Relaxed structures: Cu

The outermost plane of Cu on both faces of a (001) film of Cu was replaced by Co, Ru or Pd. The film has 8 atoms in its cell. They relaxed, at the in-plane lattice that an earlier step gave it.

A (001) film of Cu, about 14 Å thick, relaxed in PBEsol (VASP):
8
Lattice="2.5157 0 0 0 2.5157 0 0 0 25.4839" pbc="T T F"
Cu 1.258 1.258 6.512
Cu 0 0 8.252
Cu 1.258 1.258 10.05
Cu 0 0 11.845
Cu 1.258 1.258 13.639
Cu 0 0 15.434
Cu 1.258 1.258 17.231
Cu 0 0 18.972

A (001) film of Cu, about 14 Å thick, with Co for the outermost Cu, spin-polarized, relaxed in PBEsol (VASP):
8
Lattice="2.5157 0 0 0 2.5157 0 0 0 25.403" pbc="T T F"
Co 1.258 1.258 6.464
Cu 0 0 8.205
Cu 1.258 1.258 10.013
Cu 0 0 11.805
Cu 1.258 1.258 13.598
Cu 0 0 15.39
Cu 1.258 1.258 17.197
Co 0 0 18.939

A (001) film of Cu, about 14 Å thick, with Ru for the outermost Cu, relaxed in PBEsol (VASP):
8
Lattice="2.5157 0 0 0 2.5157 0 0 0 25.403" pbc="T T F"
Ru 1.258 1.258 6.257
Cu 0 0 8.205
Cu 1.258 1.258 10.017
Cu 0 0 11.807
Cu 1.258 1.258 13.596
Cu 0 0 15.386
Cu 1.258 1.258 17.198
Ru 0 0 19.146

A (001) film of Cu, about 14 Å thick, with Pd for the outermost Cu, relaxed in PBEsol (VASP):
8
Lattice="2.5157 0 0 0 2.5157 0 0 0 25.403" pbc="T T F"
Pd 1.258 1.258 6.293
Cu 0 0 8.221
Cu 1.258 1.258 10.014
Cu 0 0 11.805
Cu 1.258 1.258 13.598
Cu 0 0 15.389
Cu 1.258 1.258 17.182
Pd 0 0 19.11
